Relaxed structures: Hg5Se2Te3

In Hg5Se2Te3, one Hg atom in 15 (site 5 of 5) was replaced by Ga, Ag or Cd. All runs used one cell of 30 atoms, in which the atoms and the lattice relaxed.

Hg5Se2Te3 (Cm), relaxed in PBE:
{"group": "Cm", "cell": {"a": 7.961, "b": 4.595, "c": 18.951, "beta": 98.11}, "sites": [["Hg", "2a", 0.1015, 0.5, 0.804], ["Hg", "2a", 0.1983, 0, 0.5956], ["Hg", "2a", 0.3028, 0.5, 0.4086], ["Hg", "2a", 0.4, 0, 0.1991], ["Hg", "2a", 0.4966, 0.5, 0.9911], ["Se", "2a", 0.1505, 0, 0.4515], ["Se", "2a", 0.4493, 0.5, 0.8474], ["Te", "2a", 0.0502, 0.5, 0.6508], ["Te", "2a", 0.252, 0.5, 0.255], ["Te", "2a", 0.3488, 0, 0.0469]]}

Ga substituting for Hg (site 5 of 5) in Hg5Se2Te3 (Cm), 1 in 15, relaxed in PBE:
30
Lattice="0.0047 -7.9649 0.0004 -6.9001 -3.9784 -0.0004 2.3 -1.3279 -18.6413" pbc="T T T"
Te -4.599 -10.617 -17.781
Te -2.299 -6.633 -17.781
Te -0.005 -2.651 -17.631
Hg -4.597 -10.617 -14.935
Hg -2.298 -6.634 -14.935
Ga 0 -2.654 -14.927
Te 0.001 -8.103 -13.962
Te -4.719 -7.892 -13.964
Te -2.181 -3.909 -13.962
Hg 0.002 -8.034 -10.954
Hg -4.65 -7.931 -10.959
Hg -2.24 -3.944 -10.954
Se -2.333 -9.269 -10.265
Se 0.003 -5.352 -10.281
Se -4.562 -5.286 -10.282
Hg -2.302 -9.287 -7.519
Hg -4.591 -5.303 -7.545
Hg 0.003 -5.319 -7.545
Te -4.602 -10.619 -6.511
Te -2.298 -6.629 -6.511
Te 0.005 -2.657 -6.535
Hg -4.618 -10.633 -3.619
Hg -2.295 -6.608 -3.619
Hg 0.029 -2.671 -3.64
Se -4.576 -7.974 -2.845
Se -0.017 -7.981 -2.844
Se -2.296 -3.954 -2.844
Hg -4.605 -7.957 -0.163
Hg 0.009 -7.965 -0.162
Hg -2.296 -3.984 -0.163

Ag substituting for Hg (site 5 of 5) in Hg5Se2Te3 (Cm), 1 in 15, relaxed in PBE:
30
Lattice="-0.0026 -7.9377 -0.0147 -6.8729 -3.9711 0.0147 2.3503 -1.357 -18.6597" pbc="T T T"
Te -4.527 -10.624 -17.754
Te -2.23 -6.646 -17.754
Te 0.06 -2.681 -17.712
Ag 0.048 -2.674 -14.955
Hg -4.546 -10.612 -14.867
Hg -2.25 -6.636 -14.867
Te 0.044 -8.045 -13.958
Te -4.599 -7.931 -13.943
Te -2.175 -3.956 -13.944
Hg -4.52 -7.976 -11.089
Hg 0.032 -7.918 -11.113
Hg -2.291 -4.009 -11.098
Se -2.247 -9.288 -10.257
Se 0.033 -5.297 -10.253
Se -4.561 -5.32 -10.239
Hg -2.282 -9.268 -7.575
Hg -4.567 -5.302 -7.556
Hg 0.013 -5.302 -7.571
Te -4.563 -10.597 -6.519
Te -2.271 -6.628 -6.519
Te 0.02 -2.658 -6.522
Hg -4.558 -10.59 -3.645
Hg -2.275 -6.636 -3.645
Hg 0.014 -2.654 -3.648
Se -4.566 -7.949 -2.827
Se 0.023 -7.948 -2.85
Se -2.27 -3.987 -2.835
Hg -0.04 -7.952 -0.145
Hg -4.575 -7.944 -0.118
Hg -2.298 -3.93 -0.131

Cd substituting for Hg (site 5 of 5) in Hg5Se2Te3 (Cm), 1 in 15, relaxed in PBE:
30
Lattice="-0.0005 -7.9573 -0.0019 -6.8909 -3.9791 0.0019 2.3046 -1.3306 -18.7598" pbc="T T T"
Te -4.588 -10.614 -17.881
Te -2.291 -6.635 -17.881
Te 0.006 -2.656 -17.87
Hg -4.587 -10.614 -15.025
Hg -2.29 -6.636 -15.025
Cd 0.008 -2.657 -15.016
Te -4.591 -7.959 -13.98
Te 0.008 -7.968 -13.983
Te -2.284 -3.981 -13.981
Hg -4.591 -7.959 -11.097
Hg 0.003 -7.961 -11.1
Hg -2.292 -3.98 -11.098
Se -2.295 -9.285 -10.29
Se -4.588 -5.306 -10.288
Se 0.004 -5.31 -10.29
Hg -2.296 -9.284 -7.589
Hg -4.592 -5.306 -7.587
Hg 0.002 -5.306 -7.589
Te 0.002 -2.654 -6.55
Te -4.592 -10.612 -6.549
Te -2.295 -6.632 -6.549
Hg -4.592 -10.611 -3.675
Hg -2.295 -6.633 -3.675
Hg 0.002 -2.654 -3.676
Se -4.591 -7.959 -2.862
Se 0.002 -7.959 -2.864
Se -2.294 -3.98 -2.862
Hg -4.595 -7.957 -0.165
Hg -0.006 -7.957 -0.168
Hg -2.3 -3.974 -0.166
